Relaxed structures: Pb3Sn3S3Te2Se

One point defect at a time was put into Pb3Sn3S3Te2Se: S vacancy (site 1 of 2); S vacancy (site 2 of 2); S-on-Pb antisite (site 2 of 2). The perfect cell has 36 atoms. Its lattice was held, and the atoms relaxed.

A neutral S vacancy (site 1 of 2) in Pb3Sn3S3Te2Se (Cm), 36-atom cell, relaxed in PBEsol:
35
Lattice="-2.1542 6.1603 -6.9506 4.2579 -4.9457 -6.9506 -8.5675 -4.9465 -6.9815" pbc="T T T"
Pb -2.252 -1.3 -17.268
Pb -4.33 -4.868 -17.249
Pb -6.38 -1.316 -17.249
S -4.355 -7.267 -15.596
S -6.545 -3.779 -15.647
S -8.471 -0.138 -15.596
S -0.143 -0.083 -15.631
Sn -4.185 -2.416 -13.982
Se -2.193 -1.266 -12.292
Te -4.261 -4.938 -12.23
Te -0.063 -4.94 -12.173
Te -6.407 -1.222 -12.23
Te -4.31 2.416 -12.173
Pb 2.174 -3.772 -10.278
Pb -0.105 -0.061 -10.285
Pb -2.179 3.769 -10.278
Pb -6.328 -3.653 -10.162
Pb -2.263 -3.61 -10.235
Pb -4.258 -0.154 -10.235
S -2.206 -6.06 -8.643
S 0.095 -2.566 -8.619
S -6.351 1.12 -8.643
S -2.175 1.365 -8.619
Sn -4.42 -4.888 -7.263
Sn -6.443 -1.384 -7.263
Sn -0.031 -5.012 -7.135
Sn -8.46 -4.884 -7.072
Sn 2.056 -1.215 -7.123
Sn -0.024 2.387 -7.123
Sn -4.356 2.479 -7.135
Sn -1.98 -1.143 -6.977
Se -6.452 -3.725 -5.397
Se -0.062 -0.036 -5.369
Te 2.143 -3.726 -5.265
Te -2.155 3.719 -5.265

A neutral S vacancy (site 2 of 2) in Pb3Sn3S3Te2Se (Cm), 36-atom cell, relaxed in PBEsol:
35
Lattice="-2.1542 6.1603 -6.9506 4.2579 -4.9457 -6.9506 -8.5675 -4.9465 -6.9815" pbc="T T T"
Pb -4.31 -4.844 -17.262
Pb -2.277 -1.253 -17.207
Pb -6.551 -1.248 -17.012
S -0.121 -0.098 -15.672
S -4.365 -7.304 -15.604
S -6.534 -3.819 -15.646
Sn -4.178 -2.448 -13.961
Se -2.182 -1.288 -12.289
Te -4.331 -4.986 -12.18
Te -6.474 -1.364 -12.211
Pb -2.162 -3.666 -10.252
Pb 2.186 -3.716 -10.277
Pb -4.239 -0.065 -10.292
Pb -0.053 -0.107 -10.318
Pb -6.514 -3.794 -10.215
S -4.389 -2.568 -8.662
S -6.367 1.118 -8.671
S -2.198 1.284 -8.679
S -2.152 -6.1 -8.609
S 0.06 -2.594 -8.639
Sn 0.026 2.41 -7.27
Sn 0.002 -5.028 -7.123
Sn -8.393 -4.797 -7.116
Sn -4.401 -4.839 -7.065
Sn -6.442 -1.266 -7.119
Sn 2.057 -1.214 -7.091
Sn -2.039 -1.11 -7.072
Sn -4.324 2.516 -7.143
Se -0.044 0.019 -5.385
Te 2.231 -3.751 -5.278
Se -6.48 -3.704 -5.346
Te -2.153 -3.696 -5.275
Te -4.275 -0.022 -5.285
Te -2.115 3.707 -5.341
Pb 0.028 -2.32 -3.354

A neutral S-on-Pb antisite (site 2 of 2) in Pb3Sn3S3Te2Se (Cm), 36-atom cell, relaxed in PBEsol:
36
Lattice="-2.1542 6.1603 -6.9506 4.2579 -4.9457 -6.9506 -8.5675 -4.9465 -6.9815" pbc="T T T"
Se -4.422 -2.553 -19.158
Pb -4.317 -4.954 -17.196
Pb -6.449 -1.262 -17.196
Pb -2.231 -1.288 -17.243
S -6.518 -3.763 -15.719
S -0.186 -0.107 -15.591
S -4.453 -7.304 -15.503
S -8.552 -0.205 -15.503
Sn -4.048 -2.337 -14.142
Te -4.377 -4.876 -12.33
Te -6.411 -1.353 -12.33
Se -2.206 -1.274 -12.275
Te -0.109 -4.952 -12.108
Te -4.343 2.382 -12.108
S -5.926 -3.421 -11.054
Pb -2.199 -3.584 -10.281
Pb -4.203 -0.112 -10.281
Pb -0.069 -0.04 -10.302
S -2.334 -6.051 -8.575
S -0.069 -2.6 -8.626
S -6.407 1.004 -8.575
S -2.286 1.24 -8.626
S -4.389 -2.534 -8.263
Sn 0.002 -4.966 -7.155
Sn 2.046 -1.233 -7.154
Sn -0.045 2.389 -7.154
Sn -4.299 2.485 -7.155
Sn -8.379 -4.838 -7.103
Sn -4.368 -4.844 -7.089
Sn -6.379 -1.361 -7.089
Sn -2.022 -1.167 -6.961
Te 2.103 -3.738 -5.276
Se -0.111 -0.064 -5.268
Te -2.186 3.691 -5.276
Pb 0.039 -2.288 -3.365
Pb -1.962 1.178 -3.365
